Computed properties of AuCdGa4 (Pmn21)

AuCdGa4 was built from AuAgGa4 (Pmn21; itself made from AuGa2 by substitution) by replacing Ag by Cd.

We optimised the atoms and lattice with plane-wave PBEsol in GPAW, keeping the symmetry. For comparison we relaxed it with the machine-learned potential PET-OMat-S.

Computing times, on virtual CPUs of a shared server
Method | k-points | One run
PBEsol (GPAW) | 10×5×4 | 2.7 min on 4 CPUs
revTPSS (VASP) | 10×5×4 | not given
PET-OMat-S | n/a | under 1 s on 1 CPU
One run is the wall time to compute the 12-atom cell from scratch, at fixed geometry with those k-points, plus any analysis of its bands, orbitals and charges, which differs between methods.

The cell's proportions changed by 25% as it relaxed. A machine-learned potential finds that this structure, once disturbed, distorts and gains at least 7 meV per atom. The density of states is a broadened average over interpolated bands, and can be 20% or more from the value at the Fermi level itself. A review of the runs doubts the density of states, as the average over energy may be far from the value at the Fermi level itself, and can even change the other way.

data_AuCdGa4
_symmetry_space_group_name_H-M 'Pmn21'
_symmetry_Int_Tables_number 31
_cell_length_a 3.987
_cell_length_b 7.656
_cell_length_c 7.544
_cell_angle_alpha 90
_cell_angle_beta 90
_cell_angle_gamma 90
loop_
_atom_site_label
_atom_site_fract_x
_atom_site_fract_y
_atom_site_fract_z
Ga1 0 0.6306 0.5613
Ga2 0 0.161 0.9333
Ga3 0 0.2467 0.3334
Ga4 0 0.6912 0.1798
Cd1 0 0.0136 0.6144
Au1 0 0.5133 0.8778

At 0 K, PET-OMat-S finds no imaginary vibration in a supercell of 24 atoms.

Property | PBEsol | PET-OMat-S
Formation energy (eV/atom) | −0.055 | −0.042
Volume per atom (Å³) | 19.19 | 20.40
Bulk modulus (GPa) | n/a | 47
Density of states within 0.4 eV of E_F (states/eV per atom) | 0.33 | n/a

It has no band gap in PBEsol, and the states at the Fermi level are mainly Ga p and Ga s.